Relaxed structures: Au2In3Sb

In Au2In3Sb, one Au atom in 8 was replaced by Cu, Zn or Ga. All runs used one cell of 24 atoms, in which the atoms and the lattice relaxed.

Au2In3Sb (P-4m2), relaxed in PBEsol:
{"group": "P-4m2", "cell": {"a": 4.667, "c": 6.611}, "sites": [["Au", "2g", 0, 0.5, 0.2558], ["In", "1b", 0.5, 0.5, 0], ["In", "1c", 0.5, 0.5, 0.5], ["In", "1d", 0, 0, 0.5], ["Sb", "1a", 0, 0, 0]]}

Au2In3Sb (P-4m2), relaxed in HSE06:
{"group": "P-4m2", "cell": {"a": 4.706, "c": 6.649}, "sites": [["Au", "2g", 0, 0.5, 0.2557], ["In", "1b", 0.5, 0.5, 0], ["In", "1c", 0.5, 0.5, 0.5], ["In", "1d", 0, 0, 0.5], ["Sb", "1a", 0, 0, 0]]}

Cu substituting for Au in Au2In3Sb (P-4m2), 1 in 8, relaxed in r2SCAN:
{"group": "Imm2", "cell": {"a": 9.345, "b": 9.368, "c": 13.216}, "sites": [["Au", "2a", 0, 0, 0.3818], ["Au", "2a", 0, 0, 0.88], ["Au", "2b", 0, 0.5, 0.3782], ["Au", "8e", 0.2493, 0.251, 0.1213], ["Cu", "2b", 0, 0.5, 0.8732], ["In", "4c", 0.2413, 0.5, 0.9965], ["In", "4c", 0.2487, 0, 0.0018], ["In", "4d", 0, 0.2469, 0.2499], ["In", "4d", 0, 0.2499, 0.5009], ["In", "4d", 0, 0.2546, 0.7524], ["In", "4d", 0, 0.2583, 0.9953], ["Sb", "4c", 0.2429, 0.5, 0.754], ["Sb", "4c", 0.2489, 0, 0.75]]}

Cu substituting for Au in Au2In3Sb (P-4m2), 1 in 8, relaxed in PBEsol:
{"group": "Imm2", "cell": {"a": 9.275, "b": 9.301, "c": 13.146}, "sites": [["Au", "2a", 0, 0, 0.1215], ["Au", "2a", 0, 0, 0.6202], ["Au", "2b", 0, 0.5, 0.6226], ["Au", "8e", 0.2495, 0.2509, 0.8777], ["Cu", "2b", 0, 0.5, 0.1267], ["In", "4c", 0.2416, 0.5, 0.0035], ["In", "4c", 0.2487, 0, 0.9983], ["In", "4d", 0, 0.2473, 0.7502], ["In", "4d", 0, 0.2495, 0.4993], ["In", "4d", 0, 0.255, 0.2472], ["In", "4d", 0, 0.258, 0.0044], ["Sb", "4c", 0.2429, 0.5, 0.2462], ["Sb", "4c", 0.2493, 0, 0.2501]]}

Cu substituting for Au in Au2In3Sb (P-4m2), 1 in 8, relaxed in HSE06:
{"group": "Imm2", "cell": {"a": 9.359, "b": 9.386, "c": 13.233}, "sites": [["Au", "2a", 0, 0, 0.1232], ["Au", "2b", 0, 0.5, 0.1199], ["Au", "2b", 0, 0.5, 0.621], ["Au", "8e", 0.2498, 0.2492, 0.3776], ["Cu", "2a", 0, 0, 0.627], ["In", "4c", 0.2426, 0, 0.503], ["In", "4c", 0.2489, 0.5, 0.4983], ["In", "4d", 0, 0.2427, 0.5039], ["In", "4d", 0, 0.2456, 0.7473], ["In", "4d", 0, 0.25, 0.9996], ["In", "4d", 0, 0.2527, 0.2503], ["Sb", "4c", 0.2442, 0, 0.7467], ["Sb", "4c", 0.2488, 0.5, 0.7501]]}

Zn substituting for Au in Au2In3Sb (P-4m2), 1 in 8, relaxed in r2SCAN:
{"group": "Imm2", "cell": {"a": 9.398, "b": 9.401, "c": 13.27}, "sites": [["Au", "2a", 0, 0, 0.8774], ["Au", "2b", 0, 0.5, 0.3813], ["Au", "2b", 0, 0.5, 0.8797], ["Au", "8e", 0.2493, 0.2497, 0.1211], ["In", "4c", 0.2491, 0, 0.4996], ["In", "4c", 0.2498, 0, 0.0007], ["In", "4d", 0, 0.2467, 0.4992], ["In", "4d", 0, 0.2491, 0.9994], ["In", "4d", 0, 0.2508, 0.2507], ["In", "4d", 0, 0.2517, 0.7492], ["Sb", "4c", 0.2477, 0, 0.2512], ["Sb", "4c", 0.2489, 0.5, 0.2504], ["Zn", "2a", 0, 0, 0.3763]]}

Zn substituting for Au in Au2In3Sb (P-4m2), 1 in 8, relaxed in PBEsol:
{"group": "Imm2", "cell": {"a": 9.324, "b": 9.343, "c": 13.195}, "sites": [["Au", "2a", 0, 0, 0.1264], ["Au", "2b", 0, 0.5, 0.1294], ["Au", "2b", 0, 0.5, 0.6281], ["Au", "8e", 0.2497, 0.2493, 0.3722], ["In", "4c", 0.2474, 0, 0.7495], ["In", "4c", 0.2486, 0.5, 0.499], ["In", "4c", 0.2493, 0, 0.2496], ["In", "4c", 0.2495, 0, 0.5008], ["In", "4d", 0, 0.2492, 0.7494], ["In", "4d", 0, 0.2499, 0.2504], ["Sb", "4d", 0, 0.2479, 0.5012], ["Sb", "4d", 0, 0.251, 0.0004], ["Zn", "2a", 0, 0, 0.6268]]}

Zn substituting for Au in Au2In3Sb (P-4m2), 1 in 8, relaxed in HSE06:
{"group": "Imm2", "cell": {"a": 9.409, "b": 9.424, "c": 13.287}, "sites": [["Au", "2a", 0, 0, 0.3763], ["Au", "2b", 0, 0.5, 0.3785], ["Au", "2b", 0, 0.5, 0.8799], ["Au", "8e", 0.2493, 0.2495, 0.6222], ["In", "4c", 0.2497, 0, 0.5006], ["In", "4c", 0.2498, 0.5, 0.5003], ["In", "4d", 0, 0.2478, 0.9995], ["In", "4d", 0, 0.2489, 0.4992], ["In", "4d", 0, 0.2514, 0.2494], ["In", "4d", 0, 0.2515, 0.7503], ["Sb", "4c", 0.2489, 0, 0.7506], ["Sb", "4c", 0.2491, 0.5, 0.7504], ["Zn", "2a", 0, 0, 0.8754]]}

Ga substituting for Au in Au2In3Sb (P-4m2), 1 in 8, relaxed in r2SCAN:
{"group": "Imm2", "cell": {"a": 9.341, "b": 9.507, "c": 13.319}, "sites": [["Au", "2a", 0, 0, 0.8728], ["Au", "2b", 0, 0.5, 0.3722], ["Au", "2b", 0, 0.5, 0.8696], ["Au", "8e", 0.2492, 0.2486, 0.6289], ["Ga", "2a", 0, 0, 0.3707], ["In", "4c", 0.2478, 0.5, 0.0017], ["In", "4c", 0.2484, 0.5, 0.747], ["In", "4c", 0.2486, 0, 0.7504], ["In", "4c", 0.2494, 0.5, 0.5017], ["In", "4d", 0, 0.2491, 0.7513], ["In", "4d", 0, 0.255, 0.2496], ["Sb", "4d", 0, 0.2504, 0.9985], ["Sb", "4d", 0, 0.2507, 0.4993]]}

Ga substituting for Au in Au2In3Sb (P-4m2), 1 in 8, relaxed in PBEsol:
{"group": "Imm2", "cell": {"a": 9.277, "b": 9.431, "c": 13.255}, "sites": [["Au", "2a", 0, 0, 0.1285], ["Au", "2a", 0, 0, 0.6267], ["Au", "2b", 0, 0.5, 0.1261], ["Au", "8e", 0.2494, 0.2512, 0.3722], ["Ga", "2b", 0, 0.5, 0.6294], ["In", "4c", 0.2478, 0, 0.2529], ["In", "4c", 0.2486, 0.5, 0.2497], ["In", "4c", 0.2491, 0, 0.9984], ["In", "4c", 0.2495, 0, 0.4983], ["In", "4d", 0, 0.2451, 0.7505], ["In", "4d", 0, 0.2508, 0.2487], ["Sb", "4d", 0, 0.2487, 0.5004], ["Sb", "4d", 0, 0.2494, 0.0014]]}

Ga substituting for Au in Au2In3Sb (P-4m2), 1 in 8, relaxed in HSE06:
{"group": "Imm2", "cell": {"a": 9.374, "b": 9.503, "c": 13.331}, "sites": [["Au", "2a", 0, 0, 0.3734], ["Au", "2a", 0, 0, 0.8709], ["Au", "2b", 0, 0.5, 0.8738], ["Au", "8e", 0.2493, 0.2511, 0.6278], ["Ga", "2b", 0, 0.5, 0.3715], ["In", "4c", 0.2474, 0, 0.0018], ["In", "4c", 0.2479, 0, 0.7473], ["In", "4c", 0.2485, 0.5, 0.7507], ["In", "4c", 0.2495, 0, 0.5015], ["In", "4d", 0, 0.2442, 0.2489], ["In", "4d", 0, 0.251, 0.7509], ["Sb", "4d", 0, 0.2488, 0.5], ["Sb", "4d", 0, 0.2497, 0.9985]]}
